Relaxed structures: Cd3Hg3Se2Te4

In Cd3Hg3Se2Te4, one Se atom in 4 (site 1 of 2) was replaced by Cl, Sb or I. All runs used one cell of 24 atoms, in which the atoms and the lattice relaxed.

Cl substituting for Se (site 1 of 2) in Cd3Hg3Se2Te4 (P1), 1 in 4, relaxed in r2SCAN:
24
Lattice="-2.6197 -4.6207 7.4616 2.6056 -4.6092 -7.4595 11.8661 2.326 0.0368" pbc="T T T"
Te 6.63 -2.318 -4.673
Te 2.561 -4.498 -4.633
Cd 9.26 -2.203 -3.717
Hg 5.26 -4.564 -3.617
Te 1.39 -2.316 -0.957
Te 9.178 -6.906 -0.886
Se 5.243 -4.633 -0.889
Te 9.161 -2.311 -0.876
Se 5.241 0.01 -0.889
Te 1.3 -6.915 -0.848
Cd 4.047 -6.917 -0.065
Cd 4.129 -2.317 -0.091
Cd 7.754 0.021 -0.062
Cd 7.745 -4.62 0.038
Hg 0.002 -4.531 0.018
Hg 0.057 -0.072 0.022
Cl 7.642 0.001 2.692
Te 0.016 -4.729 2.824
Se 7.784 -4.597 2.752
Te 3.943 -2.272 2.766
Hg 10.264 -4.553 3.75
Cd 6.573 -2.394 3.729
Hg 2.74 -4.623 3.829
Hg -0.724 -2.321 3.905

Cl substituting for Se (site 1 of 2) in Cd3Hg3Se2Te4 (P1), 1 in 4, relaxed in PBEsol:
24
Lattice="-2.6036 -4.5705 7.3861 2.5868 -4.5641 -7.3881 11.7629 2.3055 0.0289" pbc="T T T"
Te 2.565 -4.446 -4.602
Te 6.566 -2.291 -4.634
Cd 9.176 -2.181 -3.691
Hg 5.229 -4.521 -3.579
Te 9.086 -6.831 -0.891
Se 5.201 -4.583 -0.887
Te 1.378 -2.291 -0.943
Te 9.084 -2.284 -0.873
Se 5.194 0.01 -0.888
Te 1.288 -6.845 -0.829
Cd 4.013 -6.845 -0.073
Cd 4.089 -2.293 -0.093
Cd 7.686 0.021 -0.061
Cd 7.682 -4.564 0.037
Hg -0.005 -4.488 0.008
Hg 0.027 -0.069 0.001
Se 7.727 -4.544 2.723
Te 3.896 -2.254 2.735
Cl 7.555 0.001 2.659
Te 0.018 -4.68 2.791
Hg 10.189 -4.514 3.706
Cd 6.513 -2.357 3.674
Hg 2.699 -4.576 3.793
Hg -0.713 -2.287 3.877

Sb substituting for Se (site 1 of 2) in Cd3Hg3Se2Te4 (P1), 1 in 4, relaxed in r2SCAN:
24
Lattice="-2.5895 -4.5657 7.3817 2.5859 -4.5916 -7.3989 11.8726 2.294 0.0845" pbc="T T T"
Hg 2.626 -4.591 -7.335
Sb 10.333 -4.573 -4.631
Te 6.598 -2.238 -4.581
Te 2.689 -4.615 -4.525
Hg 12.829 -4.474 -3.687
Cd 9.291 -2.187 -3.678
Hg 5.406 -4.587 -3.565
Te 1.363 -2.297 -0.955
Te 1.41 -6.878 -0.943
Se 5.248 -0.008 -0.9
Te 9.229 -6.87 -0.844
Se 5.313 -4.574 -0.84
Te 9.229 -2.291 -0.847
Cd 4.111 -6.869 -0.052
Hg 0.054 -4.607 0.03
Cd 4.063 -2.292 -0.049
Cd 7.771 -0.011 -0.022
Cd 7.826 -4.575 0.097
Se 7.934 -4.578 2.788
Te -0.082 -4.514 2.828
Te 4.015 -2.346 2.811
Hg 10.499 -4.607 3.661
Cd 6.726 -2.388 3.711
Hg 2.54 -4.586 3.764

Sb substituting for Se (site 1 of 2) in Cd3Hg3Se2Te4 (P1), 1 in 4, relaxed in PBEsol:
24
Lattice="-2.5749 -4.5217 7.3226 2.5654 -4.5444 -7.3399 11.7653 2.2788 0.074" pbc="T T T"
Hg 2.601 -4.538 -7.285
Sb 10.264 -4.521 -4.593
Te 6.545 -2.224 -4.55
Te 2.651 -4.563 -4.496
Hg 12.767 -4.46 -3.671
Cd 9.206 -2.158 -3.653
Hg 5.322 -4.531 -3.532
Te 1.392 -6.806 -0.938
Te 9.14 -6.797 -0.85
Te 1.35 -2.272 -0.946
Se 5.201 -0.004 -0.898
Se 5.259 -4.527 -0.841
Te 9.137 -2.26 -0.849
Cd 4.028 -2.268 -0.051
Cd 4.065 -6.797 -0.049
Hg 0.033 -4.554 0.018
Cd 7.695 0 -0.017
Cd 7.75 -4.527 0.086
Te -0.062 -4.489 2.798
Se 7.849 -4.522 2.756
Te 3.968 -2.306 2.779
Hg 10.373 -4.547 3.635
Hg 2.548 -4.533 3.741
Cd 6.641 -2.351 3.672

I substituting for Se (site 1 of 2) in Cd3Hg3Se2Te4 (P1), 1 in 4, relaxed in r2SCAN:
24
Lattice="-2.6418 -4.6341 7.5182 2.6357 -4.6348 -7.5209 11.9071 2.3253 0.0118" pbc="T T T"
Te 2.632 -4.515 -4.684
Te 6.637 -2.313 -4.732
Cd 9.225 -2.087 -3.708
Hg 5.344 -4.599 -3.634
Te 1.392 -2.322 -0.962
Te 1.327 -6.949 -0.867
Te 9.217 -6.931 -0.911
Se 5.254 -4.653 -0.902
Te 9.198 -2.333 -0.898
Se 5.226 0.003 -0.939
Cd 7.768 0.014 -0.241
Cd 4.075 -6.954 -0.075
Cd 4.14 -2.33 -0.096
Hg 0.033 -4.565 0.008
Cd 7.751 -4.643 0.014
Hg 0.064 -0.069 0.023
Se 7.835 -4.62 2.746
Te -0.031 -4.725 2.826
Te 3.918 -2.314 2.769
I 7.889 -0.003 2.793
Hg 2.661 -4.658 3.823
Hg 10.337 -4.617 3.766
Cd 6.515 -2.541 3.792
Hg -0.724 -2.3 3.938

I substituting for Se (site 1 of 2) in Cd3Hg3Se2Te4 (P1), 1 in 4, relaxed in PBEsol:
24
Lattice="-2.6244 -4.5964 7.448 2.6064 -4.5775 -7.4427 11.7765 2.317 -0.0001" pbc="T T T"
Te 6.557 -2.282 -4.689
Te 2.606 -4.485 -4.645
Cd 9.129 -2.05 -3.682
Hg 1.784 -6.861 -3.553
Hg 5.275 -4.541 -3.594
Te 9.098 -6.849 -0.907
Se 5.189 -4.594 -0.898
Te 1.371 -2.294 -0.949
Te 9.1 -2.306 -0.895
Se 5.169 0.012 -0.931
Te 1.3 -6.877 -0.841
Cd 7.69 0.017 -0.234
Cd 4.023 -6.869 -0.074
Cd 4.083 -2.294 -0.094
Cd 7.662 -4.581 0.019
Hg 0.021 -4.517 0.011
Hg 0.039 -0.057 0.005
Se 7.769 -4.568 2.72
Te 3.869 -2.287 2.741
Te -0.029 -4.674 2.803
I 7.819 0.002 2.764
Hg 10.255 -4.563 3.72
Cd 6.452 -2.5 3.74
Hg 2.631 -4.603 3.8
